Relaxed structures: Si

In pure Si, one Si atom in 36 (site 2 of 3) was replaced by V, Nb or Re. All runs used one cell of 36 atoms, in which the atoms and the lattice relaxed.

V substituting for Si (site 2 of 3) in Si (Cmcm), 1 in 36, spin-polarized, relaxed in r2SCAN:
36
Lattice="5.7286 -5.367 -0.0169 -5.7286 -5.367 -0.0169 0 -0.0402 -12.7744" pbc="T T T"
Si -0.044 -8.189 -12.099
Si -1.866 -2.822 -12.082
V 1.91 -2.755 -12.121
Si -0.005 -10.491 -11.656
Si -1.904 -5.124 -11.64
Si 1.91 -5.118 -11.53
Si -0.015 -6.225 -10.771
Si 3.835 -6.225 -10.771
Si -3.819 -6.11 -10.694
Si -0.01 -6.175 -8.412
Si 3.829 -6.175 -8.412
Si -3.819 -6.118 -8.365
Si 1.91 -5.089 -7.578
Si -0.012 -10.448 -7.546
Si -1.897 -5.081 -7.529
Si -0.007 -8.156 -7.1
Si -1.903 -2.789 -7.083
Si 1.91 -2.789 -7.102
Si -1.917 -8.003 -5.706
Si 1.91 -8.006 -5.715
Si 0.008 -2.636 -5.69
Si 1.91 -5.713 -5.274
Si -1.914 -5.71 -5.234
Si 0.004 -0.344 -5.217
Si -3.819 -4.618 -4.382
Si 0.007 -4.643 -4.411
Si 3.812 -4.643 -4.411
Si -0.003 -4.592 -2.065
Si 3.822 -4.592 -2.065
Si -3.819 -4.551 -2.023
Si -1.911 -5.65 -1.184
Si 0.001 -0.283 -1.167
Si 1.91 -5.595 -1.115
Si -1.86 -7.957 -0.859
Si -0.05 -2.59 -0.843
Si 1.91 -7.929 -0.695

V substituting for Si (site 2 of 3) in Si (Cmcm), 1 in 36, spin-polarized, relaxed in PBEsol:
36
Lattice="5.7189 -5.3434 -0.0212 -5.7189 -5.3434 -0.0212 0 -0.0504 -12.7492" pbc="T T T"
Si -0.024 -8.166 -12.074
Si -1.882 -2.822 -12.053
V 1.906 -2.711 -12.141
Si 0.005 -10.472 -11.643
Si -1.911 -5.129 -11.622
Si 1.906 -5.047 -11.515
Si -0.005 -6.198 -10.763
Si 3.818 -6.198 -10.763
Si -3.813 -6.13 -10.665
Si -0.007 -6.145 -8.408
Si 3.82 -6.145 -8.408
Si -3.813 -6.091 -8.342
Si 1.906 -5.064 -7.571
Si -0.017 -10.4 -7.542
Si -1.89 -5.056 -7.521
Si -0.007 -8.114 -7.094
Si -1.899 -2.771 -7.073
Si 1.906 -2.776 -7.085
Si -1.912 -7.973 -5.701
Si 1.906 -7.978 -5.713
Si 0.006 -2.63 -5.68
Si 1.906 -5.691 -5.272
Si -1.912 -5.688 -5.23
Si 0.006 -0.344 -5.209
Si -3.813 -4.601 -4.374
Si 0.006 -4.628 -4.407
Si 3.806 -4.628 -4.407
Si -0.007 -4.587 -2.066
Si 3.82 -4.587 -2.066
Si -3.813 -4.536 -2.019
Si -1.912 -5.646 -1.184
Si 0.006 -0.303 -1.163
Si 1.906 -5.563 -1.11
Si -1.85 -7.95 -0.842
Si -0.056 -2.607 -0.821
Si 1.906 -7.896 -0.7

Nb substituting for Si (site 2 of 3) in Si (Cmcm), 1 in 36, spin-polarized, relaxed in r2SCAN:
36
Lattice="5.7375 -5.3769 -0.0213 -5.7375 -5.3769 -0.0213 0 -0.0507 -12.7983" pbc="T T T"
Nb 1.913 -2.749 -12.18
Si -0.048 -8.219 -12.135
Si -1.864 -2.842 -12.113
Si -0.012 -10.524 -11.69
Si -1.9 -5.147 -11.669
Si 1.913 -5.171 -11.521
Si -0.027 -6.268 -10.789
Si 3.852 -6.268 -10.789
Si -3.825 -6.074 -10.68
Si -0.015 -6.202 -8.426
Si 3.84 -6.202 -8.426
Si -3.825 -6.124 -8.358
Si -0.017 -10.476 -7.553
Si 1.913 -5.111 -7.602
Si -1.896 -5.099 -7.532
Si -0.01 -8.182 -7.111
Si -1.903 -2.805 -7.09
Si 1.913 -2.806 -7.117
Si -1.923 -8.029 -5.721
Si 1.913 -8.032 -5.732
Si 0.011 -2.653 -5.699
Si 1.913 -5.737 -5.295
Si -1.918 -5.734 -5.24
Si 0.005 -0.357 -5.219
Si 0.01 -4.667 -4.428
Si 3.815 -4.667 -4.428
Si -3.825 -4.634 -4.391
Si 0 -4.597 -2.082
Si 3.825 -4.597 -2.082
Si -3.825 -4.544 -2.03
Si -1.911 -5.647 -1.199
Si -0.002 -0.27 -1.177
Si 1.913 -5.587 -1.106
Si -1.8 -7.954 -0.929
Si -0.112 -2.577 -0.908
Si 1.913 -7.933 -0.687

Nb substituting for Si (site 2 of 3) in Si (Cmcm), 1 in 36, spin-polarized, relaxed in PBEsol:
36
Lattice="5.7379 -5.3397 -0.0354 -5.7379 -5.3397 -0.0354 0 -0.0841 -12.7765" pbc="T T T"
Nb 1.913 -2.626 -12.235
Si -0.012 -8.198 -12.13
Si -1.901 -2.859 -12.095
Si 0.005 -10.511 -11.699
Si -1.918 -5.171 -11.663
Si 1.913 -5.061 -11.541
Si -0.002 -6.232 -10.808
Si 3.827 -6.232 -10.808
Si -3.825 -6.071 -10.625
Si -0.009 -6.164 -8.446
Si 3.835 -6.164 -8.446
Si -3.825 -6.089 -8.317
Si -0.03 -10.411 -7.567
Si 1.913 -5.088 -7.607
Si -1.883 -5.071 -7.531
Si -0.011 -8.127 -7.122
Si -1.902 -2.787 -7.087
Si 1.913 -2.803 -7.093
Si 1.913 -7.999 -5.752
Si -1.919 -7.995 -5.728
Si 0.007 -2.656 -5.693
Si 1.913 -5.714 -5.303
Si -1.916 -5.712 -5.244
Si 0.004 -0.372 -5.208
Si 0.009 -4.66 -4.429
Si 3.816 -4.66 -4.429
Si -3.825 -4.623 -4.397
Si -0.004 -4.6 -2.088
Si 3.829 -4.601 -2.088
Si -3.825 -4.531 -2.04
Si -1.925 -5.649 -1.208
Si 0.012 -0.309 -1.173
Si 1.913 -5.55 -1.109
Si -1.768 -7.948 -0.93
Si -0.144 -2.609 -0.895
Si 1.913 -7.891 -0.717

Nb substituting for Si (site 2 of 3) in Si (Cmcm), 1 in 36, spin-polarized, relaxed in HSE06:
36
Lattice="5.7268 -5.3702 -0.0182 -5.7268 -5.3702 -0.0182 0 -0.0434 -12.81" pbc="T T T"
Nb 1.909 -2.778 -12.175
Si -0.059 -8.205 -12.14
Si -1.85 -2.834 -12.122
Si -0.016 -10.503 -11.694
Si -1.893 -5.133 -11.676
Si 1.909 -5.186 -11.516
Si -0.032 -6.264 -10.789
Si 3.85 -6.264 -10.789
Si -3.818 -6.07 -10.699
Si -0.017 -6.195 -8.427
Si 3.835 -6.195 -8.427
Si -3.818 -6.114 -8.373
Si -0.014 -10.461 -7.552
Si 1.909 -5.102 -7.608
Si -1.895 -5.091 -7.534
Si -0.01 -8.169 -7.11
Si -1.899 -2.799 -7.091
Si 1.909 -2.797 -7.126
Si -1.922 -8.015 -5.726
Si 1.909 -8.017 -5.734
Si 0.013 -2.644 -5.708
Si 1.909 -5.723 -5.304
Si -1.917 -5.72 -5.246
Si 0.008 -0.35 -5.228
Si 0.009 -4.655 -4.435
Si 3.809 -4.655 -4.435
Si -3.818 -4.619 -4.391
Si -0.003 -4.581 -2.089
Si 3.821 -4.581 -2.089
Si -3.818 -4.526 -2.028
Si -1.904 -5.626 -1.193
Si -0.005 -0.255 -1.175
Si 1.909 -5.568 -1.104
Si -1.802 -7.935 -0.925
Si -0.107 -2.564 -0.907
Si 1.909 -7.915 -0.675

Nb substituting for Si (site 2 of 3) in Si (Cmcm), 1 in 36, spin-polarized, relaxed in HISS:
36
Lattice="5.7111 -5.354 -0.0199 -5.7111 -5.354 -0.0199 0 -0.0475 -12.765" pbc="T T T"
Si -0.057 -8.182 -12.104
Si -1.847 -2.828 -12.084
Nb 1.904 -2.778 -12.119
Si -0.018 -10.469 -11.656
Si -1.886 -5.115 -11.636
Si 1.904 -5.191 -11.483
Si -0.034 -6.249 -10.753
Si 3.842 -6.249 -10.753
Si -3.807 -6.041 -10.663
Si -0.017 -6.178 -8.4
Si 3.824 -6.178 -8.4
Si -3.807 -6.097 -8.345
Si 1.904 -5.089 -7.582
Si -0.014 -10.432 -7.529
Si -1.89 -5.078 -7.509
Si -0.01 -8.148 -7.087
Si -1.894 -2.794 -7.067
Si 1.904 -2.791 -7.101
Si -1.916 -7.991 -5.708
Si 1.904 -7.993 -5.716
Si 0.012 -2.637 -5.688
Si 1.904 -5.706 -5.284
Si -1.91 -5.704 -5.229
Si 0.007 -0.35 -5.209
Si -3.807 -4.607 -4.377
Si 0.009 -4.641 -4.42
Si 3.798 -4.641 -4.42
Si -0.003 -4.569 -2.082
Si 3.81 -4.569 -2.082
Si -3.807 -4.518 -2.023
Si -1.898 -5.61 -1.19
Si -0.006 -0.256 -1.171
Si 1.904 -5.559 -1.109
Si -1.796 -7.911 -0.925
Si -0.108 -2.557 -0.905
Si 1.904 -7.894 -0.679

Re substituting for Si (site 2 of 3) in Si (Cmcm), 1 in 36, spin-polarized, relaxed in r2SCAN:
36
Lattice="5.7362 -5.3551 0.0041 -5.7362 -5.3551 0.0041 0 0.0098 -12.7584" pbc="T T T"
Re 1.912 -2.784 -12.139
Si -0.012 -8.097 -12.026
Si -1.9 -2.742 -12.03
Si 0.004 -10.4 -11.587
Si -1.916 -5.045 -11.591
Si 1.912 -5.039 -11.504
Si -3.824 -6.144 -10.743
Si -0.02 -6.132 -10.717
Si 3.844 -6.132 -10.717
Si -3.824 -6.121 -8.386
Si -0.007 -6.137 -8.367
Si 3.831 -6.137 -8.367
Si 0.005 -10.416 -7.516
Si -1.917 -5.061 -7.52
Si 1.912 -5.062 -7.534
Si -0.001 -8.125 -7.068
Si -1.911 -2.769 -7.072
Si 1.912 -2.766 -7.09
Si -1.917 -7.967 -5.681
Si 1.912 -7.969 -5.675
Si 0.005 -2.612 -5.685
Si -1.923 -5.676 -5.221
Si 1.912 -5.679 -5.232
Si 0.011 -0.321 -5.225
Si -3.824 -4.589 -4.355
Si -0.002 -4.608 -4.395
Si 3.826 -4.608 -4.395
Si -0.02 -4.556 -2.049
Si 3.844 -4.556 -2.049
Si -3.824 -4.527 -1.995
Si -1.915 -5.623 -1.146
Si 1.912 -5.539 -1.12
Si 0.003 -0.267 -1.15
Si -1.883 -7.94 -0.744
Si 1.912 -7.877 -0.668
Si -0.029 -2.585 -0.748

Re substituting for Si (site 2 of 3) in Si (Cmcm), 1 in 36, spin-polarized, relaxed in PBEsol:
36
Lattice="5.7207 -5.3363 0.0033 -5.7207 -5.3363 0.0033 0 0.0079 -12.7398" pbc="T T T"
Re 1.907 -2.783 -12.143
Si -0.012 -8.068 -12.01
Si -1.895 -2.732 -12.014
Si 0.015 -10.37 -11.572
Si -1.922 -5.034 -11.576
Si 1.907 -5.007 -11.457
Si -3.814 -6.168 -10.733
Si -0.031 -6.115 -10.699
Si 3.845 -6.115 -10.699
Si -3.814 -6.101 -8.379
Si -0.008 -6.114 -8.354
Si 3.822 -6.114 -8.354
Si 0.007 -10.377 -7.508
Si -1.914 -5.041 -7.512
Si 1.907 -5.039 -7.528
Si -0.001 -8.092 -7.058
Si -1.906 -2.755 -7.061
Si 1.907 -2.75 -7.08
Si -1.912 -7.942 -5.675
Si 1.907 -7.947 -5.669
Si 0.006 -2.605 -5.678
Si -1.922 -5.656 -5.215
Si 1.907 -5.661 -5.232
Si 0.015 -0.319 -5.218
Si -0.002 -4.595 -4.396
Si 3.816 -4.595 -4.396
Si -3.814 -4.57 -4.342
Si -0.029 -4.549 -2.054
Si 3.842 -4.549 -2.054
Si -3.814 -4.494 -1.985
Si -1.917 -5.608 -1.142
Si 1.907 -5.482 -1.1
Si 0.01 -0.272 -1.145
Si -0.018 -2.59 -0.752
Si -1.889 -7.927 -0.749
Si 1.907 -7.827 -0.66

Re substituting for Si (site 2 of 3) in Si (Cmcm), 1 in 36, spin-polarized, relaxed in r2SCAN+rVV10:
36
Lattice="5.7228 -5.3506 0.0035 -5.7228 -5.3506 0.0035 0 0.0083 -12.7272" pbc="T T T"
Re 1.908 -2.781 -12.111
Si -0.014 -8.09 -11.994
Si -1.894 -2.739 -11.998
Si 0.004 -10.39 -11.557
Si -1.912 -5.039 -11.561
Si 1.908 -5.032 -11.47
Si -3.815 -6.143 -10.718
Si -0.021 -6.128 -10.69
Si 3.836 -6.128 -10.69
Si -3.815 -6.119 -8.367
Si -0.007 -6.135 -8.347
Si 3.823 -6.135 -8.347
Si 0.005 -10.409 -7.501
Si -1.913 -5.058 -7.504
Si 1.908 -5.059 -7.518
Si -0.001 -8.121 -7.055
Si -1.906 -2.77 -7.058
Si 1.908 -2.766 -7.076
Si -1.913 -7.963 -5.666
Si 1.908 -7.966 -5.66
Si 0.005 -2.613 -5.669
Si -1.919 -5.676 -5.206
Si 1.908 -5.679 -5.218
Si 0.012 -0.325 -5.209
Si -0.002 -4.607 -4.385
Si 3.817 -4.607 -4.385
Si -3.815 -4.587 -4.343
Si -0.02 -4.55 -2.046
Si 3.835 -4.55 -2.046
Si -3.815 -4.518 -1.991
Si -1.911 -5.616 -1.145
Si 1.908 -5.531 -1.117
Si 0.004 -0.266 -1.148
Si -0.029 -2.58 -0.752
Si -1.878 -7.931 -0.749
Si 1.908 -7.867 -0.669

Re substituting for Si (site 2 of 3) in Si (Cmcm), 1 in 36, spin-polarized, relaxed in HSE06:
36
Lattice="5.7303 -5.3425 0.0065 -5.7303 -5.3425 0.0065 0 0.0157 -12.7684" pbc="T T T"
Re 1.91 -2.803 -12.143
Si -0.017 -8.073 -12.03
Si -1.893 -2.73 -12.037
Si 0 -10.367 -11.589
Si -1.91 -5.025 -11.596
Si 1.91 -5.051 -11.498
Si -3.82 -6.126 -10.767
Si -0.024 -6.119 -10.714
Si 3.844 -6.119 -10.714
Si -3.82 -6.109 -8.404
Si -0.01 -6.125 -8.365
Si 3.83 -6.125 -8.365
Si 0.01 -10.394 -7.516
Si -1.92 -5.052 -7.523
Si 1.91 -5.052 -7.536
Si -0.001 -8.106 -7.065
Si -1.909 -2.764 -7.072
Si 1.91 -2.757 -7.099
Si 1.91 -7.95 -5.677
Si -1.917 -7.948 -5.689
Si 0.007 -2.605 -5.695
Si -1.925 -5.66 -5.227
Si 1.91 -5.662 -5.237
Si 0.015 -0.317 -5.234
Si -3.82 -4.574 -4.353
Si -0.005 -4.595 -4.403
Si 3.825 -4.595 -4.403
Si -0.027 -4.53 -2.056
Si 3.847 -4.53 -2.056
Si -3.82 -4.502 -1.991
Si -1.912 -5.597 -1.138
Si 1.91 -5.5 -1.118
Si 0.002 -0.254 -1.144
Si -1.871 -7.914 -0.74
Si 1.91 -7.844 -0.655
Si -0.039 -2.572 -0.746

Re substituting for Si (site 2 of 3) in Si (Cmcm), 1 in 36, spin-polarized, relaxed in HISS:
36
Lattice="5.7127 -5.3267 0.0043 -5.7127 -5.3267 0.0043 0 0.0103 -12.7267" pbc="T T T"
Re 1.904 -2.8 -12.091
Si -0.02 -8.056 -11.999
Si -1.884 -2.73 -12.003
Si -0.003 -10.341 -11.559
Si -1.902 -5.014 -11.563
Si 1.904 -5.053 -11.463
Si -3.808 -6.095 -10.726
Si -0.025 -6.111 -10.683
Si 3.834 -6.111 -10.683
Si -3.808 -6.09 -8.374
Si -0.01 -6.11 -8.342
Si 3.818 -6.11 -8.342
Si 0.008 -10.366 -7.494
Si -1.912 -5.039 -7.499
Si 1.904 -5.04 -7.515
Si 1.904 -2.753 -7.077
Si -0.001 -8.086 -7.045
Si -1.903 -2.759 -7.05
Si -1.911 -7.924 -5.672
Si 1.904 -7.926 -5.662
Si 0.007 -2.598 -5.676
Si -1.918 -5.644 -5.211
Si 1.904 -5.646 -5.222
Si 0.014 -0.317 -5.215
Si -0.004 -4.582 -4.388
Si 3.813 -4.582 -4.388
Si -3.808 -4.562 -4.342
Si -0.025 -4.518 -2.05
Si 3.834 -4.518 -2.05
Si -3.808 -4.492 -1.988
Si -1.906 -5.581 -1.139
Si 1.904 -5.491 -1.119
Si 0.001 -0.254 -1.144
Si -0.041 -2.562 -0.751
Si -1.863 -7.889 -0.747
Si 1.904 -7.825 -0.656
